Relaxed structures: MgYCu2

In MgYCu2, one Y atom in 8 was replaced by Sc, Ti or La. All runs used one cell of 32 atoms, in which the atoms and the lattice relaxed.

MgYCu2 (Fm-3m), relaxed in HSE06:
{"group": "Fm-3m", "cell": {"a": 6.68}, "sites": [["Cu", "8c", 0.25, 0.25, 0.25], ["Mg", "4b", 0, 0, 0.5], ["Y", "4a", 0, 0, 0]]}

Sc substituting for Y in MgYCu2 (Fm-3m), 1 in 8, relaxed in r2SCAN:
{"group": "Fm-3m", "cell": {"a": 13.169}, "sites": [["Cu", "32f", 0.1193, 0.1193, 0.1193], ["Cu", "32f", 0.1244, 0.1244, 0.3756], ["Mg", "8c", 0.25, 0.25, 0.25], ["Mg", "24e", 0, 0, 0.248], ["Sc", "4a", 0, 0, 0], ["Y", "4b", 0, 0, 0.5], ["Y", "24d", 0, 0.25, 0.25]]}

Sc substituting for Y in MgYCu2 (Fm-3m), 1 in 8, relaxed in PBEsol:
{"group": "Fm-3m", "cell": {"a": 13.058}, "sites": [["Cu", "32f", 0.1197, 0.1197, 0.1197], ["Cu", "32f", 0.1245, 0.1245, 0.3755], ["Mg", "8c", 0.25, 0.25, 0.25], ["Mg", "24e", 0, 0, 0.2484], ["Sc", "4a", 0, 0, 0], ["Y", "4b", 0, 0, 0.5], ["Y", "24d", 0, 0.25, 0.25]]}

Sc substituting for Y in MgYCu2 (Fm-3m), 1 in 8, relaxed in HSE06:
{"group": "Fm-3m", "cell": {"a": 13.297}, "sites": [["Cu", "32f", 0.1198, 0.1198, 0.1198], ["Cu", "32f", 0.1246, 0.1246, 0.3754], ["Mg", "8c", 0.25, 0.25, 0.25], ["Mg", "24e", 0, 0, 0.2476], ["Sc", "4a", 0, 0, 0], ["Y", "4b", 0, 0, 0.5], ["Y", "24d", 0, 0.25, 0.25]]}

Ti substituting for Y in MgYCu2 (Fm-3m), 1 in 8, relaxed in r2SCAN:
{"group": "Fm-3m", "cell": {"a": 13.125}, "sites": [["Cu", "32f", 0.1134, 0.1134, 0.1134], ["Cu", "32f", 0.1235, 0.1235, 0.3765], ["Mg", "8c", 0.25, 0.25, 0.25], ["Mg", "24e", 0, 0, 0.2477], ["Ti", "4a", 0, 0, 0], ["Y", "4b", 0, 0, 0.5], ["Y", "24d", 0, 0.25, 0.25]]}

Ti substituting for Y in MgYCu2 (Fm-3m), 1 in 8, relaxed in PBEsol:
{"group": "Fm-3m", "cell": {"a": 13.016}, "sites": [["Cu", "32f", 0.114, 0.114, 0.114], ["Cu", "32f", 0.1237, 0.1237, 0.3763], ["Mg", "8c", 0.25, 0.25, 0.25], ["Mg", "24e", 0, 0, 0.2484], ["Ti", "4a", 0, 0, 0], ["Y", "4b", 0, 0, 0.5], ["Y", "24d", 0, 0.25, 0.25]]}

Ti substituting for Y in MgYCu2 (Fm-3m), 1 in 8, relaxed in HSE06:
{"group": "Fm-3m", "cell": {"a": 13.243}, "sites": [["Cu", "32f", 0.1137, 0.1137, 0.1137], ["Cu", "32f", 0.1236, 0.1236, 0.3764], ["Mg", "8c", 0.25, 0.25, 0.25], ["Mg", "24e", 0, 0, 0.2467], ["Ti", "4a", 0, 0, 0], ["Y", "4b", 0, 0, 0.5], ["Y", "24d", 0, 0.25, 0.25]]}

La substituting for Y in MgYCu2 (Fm-3m), 1 in 8, relaxed in r2SCAN:
{"group": "Fm-3m", "cell": {"a": 13.295}, "sites": [["Cu", "32f", 0.1252, 0.1252, 0.3748], ["Cu", "32f", 0.1284, 0.1284, 0.1284], ["La", "4a", 0, 0, 0], ["Mg", "8c", 0.25, 0.25, 0.25], ["Mg", "24e", 0, 0, 0.2528], ["Y", "4b", 0, 0, 0.5], ["Y", "24d", 0, 0.25, 0.25]]}

La substituting for Y in MgYCu2 (Fm-3m), 1 in 8, relaxed in PBEsol:
{"group": "Fm-3m", "cell": {"a": 13.175}, "sites": [["Cu", "32f", 0.1253, 0.1253, 0.3747], ["Cu", "32f", 0.1281, 0.1281, 0.1281], ["La", "4a", 0, 0, 0], ["Mg", "8c", 0.25, 0.25, 0.25], ["Mg", "24e", 0, 0, 0.2523], ["Y", "4b", 0, 0, 0.5], ["Y", "24d", 0, 0.25, 0.25]]}

La substituting for Y in MgYCu2 (Fm-3m), 1 in 8, relaxed in HSE06:
{"group": "Fm-3m", "cell": {"a": 13.424}, "sites": [["Cu", "32f", 0.1251, 0.1251, 0.3749], ["Cu", "32f", 0.1286, 0.1286, 0.1286], ["La", "4a", 0, 0, 0], ["Mg", "8c", 0.25, 0.25, 0.25], ["Mg", "24e", 0, 0, 0.2528], ["Y", "4b", 0, 0, 0.5], ["Y", "24d", 0, 0.25, 0.25]]}
